Relaxed structures: Ba3Sc2Bi4

In Ba3Sc2Bi4, a fraction x of the Sc atoms was replaced by Al. Every composition used one cell of 9 atoms with 2 of these sites, and the atoms and the lattice relaxed.

Ba3ScAlBi4 (Cm), relaxed in PBEsol (VASP):
{"group": "Cm", "cell": {"a": 15.543, "b": 4.733, "c": 10.446, "beta": 122.03}, "sites": [["Al", "2a", 0.1892, 0.5, 0.3556], ["Ba", "2a", 0.0033, 0, 0.013], ["Ba", "2a", 0.1286, 0.5, 0.7297], ["Ba", "2a", 0.3715, 0, 0.2759], ["Bi", "2a", 0.0935, 0, 0.4061], ["Bi", "2a", 0.1862, 0.5, 0.0935], ["Bi", "2a", 0.3176, 0, 0.9077], ["Bi", "2a", 0.4017, 0.5, 0.5852], ["Sc", "2a", 0.3084, 0, 0.6334]]}

Ba3Al2Bi4 (C2/m), relaxed in PBEsol (VASP):
{"group": "C2/m", "cell": {"a": 15.026, "b": 4.716, "c": 10.369, "beta": 121.35}, "sites": [["Al", "4i", 0.1855, 0.5, 0.3448], ["Ba", "2a", 0, 0, 0], ["Ba", "4i", 0.1214, 0.5, 0.7083], ["Bi", "4i", 0.1017, 0, 0.4079], ["Bi", "4i", 0.1922, 0.5, 0.0867]]}
